Relaxed structures: MgY2

One point defect at a time was put into MgY2: Mg vacancy; Y vacancy (next to 6 Mg and 6 Y); Mg-on-Y antisite (next to 6 Mg and 6 Y). The perfect cell has 24 atoms. Its lattice was held, and the atoms relaxed.

MgY2 (R32), relaxed in PBEsol (VASP):
{"group": "R32", "cell": {"a": 5.916, "c": 16.755}, "sites": [["Mg", "6c", 0, 0, 0.1675], ["Y", "3b", 0, 0, 0.5], ["Y", "9d", 0, 0.6748, 0]]}

A neutral Mg vacancy in MgY2 (R32), 24-atom cell, relaxed in PBEsol (VASP):
{"group": "R3", "cell": {"a": 11.831, "c": 16.755}, "sites": [["Mg", "3a", 0, 0, 0.1678], ["Mg", "9b", 0.0048, 0.5005, 0.8325], ["Mg", "9b", 0.0074, 0.5047, 0.1672], ["Y", "3a", 0, 0, 0.5005], ["Y", "9b", 0.0008, 0.1712, 0.3334], ["Y", "9b", 0.0014, 0.6628, 0.9997], ["Y", "9b", 0.0065, 0.5048, 0.5003], ["Y", "9b", 0.1658, 0.0062, 0.0009], ["Y", "9b", 0.1668, 0.4947, 0.3323]]}

A neutral Y vacancy (next to 6 Mg and 6 Y) in MgY2 (R32), 24-atom cell, relaxed in PBEsol (VASP):
{"group": "R32", "cell": {"a": 11.831, "c": 16.755}, "sites": [["Mg", "6c", 0, 0, 0.1695], ["Mg", "18f", 0.0065, 0.5099, 0.8339], ["Y", "9d", 0, 0.1664, 0], ["Y", "9d", 0, 0.6668, 0], ["Y", "9e", 0, 0.493, 0.5], ["Y", "18f", 0.0052, 0.1713, 0.3364]]}

A neutral Mg-on-Y antisite (next to 6 Mg and 6 Y) in MgY2 (R32), 24-atom cell, relaxed in PBEsol (VASP):
{"group": "R32", "cell": {"a": 11.831, "c": 16.755}, "sites": [["Mg", "3b", 0, 0, 0.5], ["Mg", "6c", 0, 0, 0.1668], ["Mg", "18f", 0.0042, 0.5048, 0.1675], ["Y", "9d", 0, 0.1659, 0], ["Y", "9d", 0, 0.6667, 0], ["Y", "9e", 0, 0.4973, 0.5], ["Y", "18f", 0.0076, 0.1709, 0.3321]]}
